Pt2Pd5 (C2/m)

The starting structure is a calculated one from the Alexandria database (agm005531202).

How was it computed?
Structure relaxed by r2SCAN in the program VASP. Relaxed separately: PBEsol (VASP) and the machine-learned potential SevenNet-l3i5.

Computing times, on virtual CPUs of a shared Intel Xeon server
Method | k-points | One run
r2SCAN (VASP) | 11×11×7 | not given
r2SCAN (GPAW) | 11×11×7 | 15 min on 8 CPUs
PBEsol (VASP) | 11×11×7 | not given
r2SCAN-L (VASP) | 11×11×7 | not given
SevenNet-l3i5 | n/a | under 1 s on 1 CPU
One run is the wall time to compute the 7-atom cell from scratch, at fixed geometry with those k-points, plus any analysis of its bands, orbitals and charges, which differs between methods.

The density of states is a broadened average over interpolated bands, and can be 20% or more from the value at the Fermi level itself.

What does the calculation predict?
Formation energy (eV/atom): r2SCAN gives −0.022, PBEsol gives −0.020, SevenNet-l3i5 gives −0.034
Volume per atom (Å³): r2SCAN gives 15.04, PBEsol gives 14.63, SevenNet-l3i5 gives 15.47
Bulk modulus (GPa): SevenNet-l3i5 gives 196
Density of states at E_F (states/eV per atom): r2SCAN gives 1.88, PBEsol gives 1.94

It has no band gap in r2SCAN, and the states at the Fermi level are mainly Pd d and Pt d.

What is known of its stability?
At 0 K, SevenNet-l3i5 finds no imaginary vibration in a supercell of 56 atoms.

Where are the atoms?
The crystal is monoclinic (C2/m). Its primitive cell in extended XYZ format, in Å:
7
Lattice="-1.9604 -4.3815 0.0047 1.9604 -4.3815 0.0047 0 0.8537 6.1291" pbc="T T T"
Pd 0 0 0
Pd 0 -0.899 2.615
Pd 0 -7.011 3.524
Pd 0 -3.516 1.765
Pd 0 -4.394 4.373
Pt 0 -1.765 5.267
Pt 0 -6.145 0.871